Crystal record: Cu3S2Se (P3m1)

Cu3S2Se was derived from Zn3S2Se (P3m1; itself made from ZnS by substitution) by replacing Zn by Mg, then replacing Mg by Cu.

Method
The DFT code relaxed the cell in PBE, with the DFT code's soft PAW datasets, plane waves to 420 eV, Gaussian smearing of 0.1 eV. A copy was also relaxed with the machine-learned potential PET-MAD-S 1.6 and r2SCAN.

Computing times, on virtual CPUs of a shared Intel Xeon (Granite Rapids) server
Method | k-points | One run
PBE | 9×9×2 | 1.9 min on 1 CPU
r2SCAN | 9×9×2 | 82 s on 1 CPU
HSE06 | 5×5×1 | 2.8 min on 2 CPUs
PET-MAD-S 1.6 | n/a | 1 s on 1 CPU
One run is the wall time to compute the 12-atom cell from scratch, at fixed geometry with those k-points, plus any analysis of its bands, orbitals and charges, which differs between methods.

The density of states is a broadened average over interpolated bands, and can be 20% or more from the value at the Fermi level itself. The formation energy's elemental references include the S8 molecule.

Structure
The crystal is trigonal (P3m1). Its primitive cell in extended XYZ format, in Å:
12
Lattice="1.8561 -3.2148 0 -3.7121 0 0 0 0 -18.7906" pbc="T T T"
S 0 -2.143 -0.62
S 0 0 -10.354
S 0 -2.143 -13.358
S -1.856 -1.072 -16.376
Cu 0 -2.143 -2.841
Cu 0 0 -12.619
Cu 0 0 -6.234
Cu 0 -2.143 -15.614
Cu -1.856 -1.072 -9.658
Cu -1.856 -1.072 -18.651
Se 0 0 -3.878
Se -1.856 -1.072 -7.237

Stability
At 0 K, PET-MAD-S 1.6 finds no imaginary vibration in a supercell of 48 atoms.

Properties
Property | Method and value
Formation energy (eV/atom) | PBE gives −0.166, PET-MAD-S 1.6 gives −0.260, r2SCAN gives −0.251
Volume per atom (Å³) | PBE gives 18.69, PET-MAD-S 1.6 gives 18.13, r2SCAN gives 18.14
Bulk modulus (GPa) | PET-MAD-S 1.6 gives 88
Density of states within 0.4 eV of E_F (states/eV per atom) | PBE gives 0.79, r2SCAN gives 0.75

It has no band gap in PBE, and the states at the Fermi level are mainly S p and Cu d.